Relaxed structures: LuAlO3

Films of LuAlO3 with (11-20) faces were cut to different thicknesses. Each has the bulk's composition, and bare surfaces. Indices refer to the conventional cell of the ordered crystal (R3c). The in-plane lattice was held at the bulk's, and all atoms relaxed.

The (11-20) surface of LuAlO3 (R3c), 5.2 Å film, relaxed in PBE (VASP):
20
Lattice="7.4445 0 0 -0.0824 5.2925 0 0 0 17.8408" pbc="T T F"
O 2.596 2.523 6.721
O 6.582 0.667 6.794
O 4.379 4.492 7.176
Lu 4.464 1.4 7.274
Lu 0.786 1.726 7.664
Al 2.687 4.014 7.754
Al 6.153 4.451 7.791
O 0.611 3.999 7.961
O 2.704 0.506 8.42
O 5.849 2.684 8.426
O 5.89 0.038 9.415
O 2.663 3.152 9.421
O 0.652 1.353 9.88
Al 6.194 1.805 10.05
Al 2.728 1.368 10.087
Lu 0.745 4.372 10.177
Lu 4.423 4.046 10.567
O 4.42 1.846 10.665
O 6.54 3.313 11.046
O 2.554 5.169 11.12

The (11-20) surface of LuAlO3 (R3c), 7.9 Å film, relaxed in PBE (VASP):
30
Lattice="7.4445 0 0 -0.0824 5.2925 0 0 0 20.4583" pbc="T T F"
O 2.689 2.603 6.564
O 6.577 0.795 6.849
O 4.484 4.525 7.168
Lu 4.455 1.486 7.324
Lu 0.92 1.713 7.528
Al 2.777 4.062 7.619
O 0.528 3.893 7.824
Al 6.207 4.495 7.762
O 2.649 0.49 8.263
O 5.636 2.706 8.718
O 2.764 3.151 9.222
O 6.022 5.205 9.452
O 0.63 1.66 9.713
Lu 0.756 3.968 10.079
Al 6.218 1.587 10.162
Al 2.496 1.587 10.296
Lu 4.478 3.968 10.38
O 4.353 1.66 10.745
O 2.3 5.205 11.006
O 6.486 3.151 11.236
O 1.914 2.706 11.74
O 6.371 0.49 12.195
O 4.25 3.893 12.634
Al 2.485 4.495 12.697
Al 6.499 4.062 12.839
Lu 4.642 1.713 12.93
Lu 0.733 1.486 13.135
O 0.762 4.525 13.29
O 2.855 0.795 13.609
O 6.411 2.603 13.894

The (11-20) surface of LuAlO3 (R3c), 10.5 Å film, relaxed in PBE (VASP):
40
Lattice="7.4445 0 0 -0.0824 5.2925 0 0 0 23.0757" pbc="T T F"
O 2.704 2.571 6.646
O 6.565 0.791 6.764
O 4.443 4.555 7.27
Lu 4.449 1.486 7.407
Lu 0.883 1.72 7.542
Al 2.71 4.071 7.686
Al 6.249 4.506 7.677
O 0.612 3.939 7.752
O 2.615 0.517 8.425
O 5.728 2.705 8.681
O 2.794 3.221 9.305
O 6.178 5.21 9.345
O 0.661 1.782 9.71
Lu 0.717 4.033 10.107
Al 6.299 1.55 10.2
Al 2.492 1.561 10.266
Lu 4.612 3.993 10.261
O 4.356 1.481 10.63
O 6.473 3.183 11.228
O 2.083 0.048 11.275
O 6.514 0.537 11.848
O 2.042 2.694 11.8
O 4.315 4.127 12.446
Lu 4.653 1.347 12.815
Al 2.45 4.207 12.81
Al 6.258 4.196 12.876
Lu 0.758 1.387 12.969
O 0.62 4.428 13.366
O 6.219 2.564 13.731
O 2.835 0.575 13.77
O 5.77 0.058 14.395
O 2.574 3.163 14.651
O 0.653 1.293 15.324
Al 2.751 1.425 15.39
Al 6.29 1.86 15.398
Lu 0.842 4.367 15.534
Lu 4.408 4.133 15.669
O 4.484 1.909 15.806
O 6.524 3.437 16.311
O 2.663 5.217 16.43
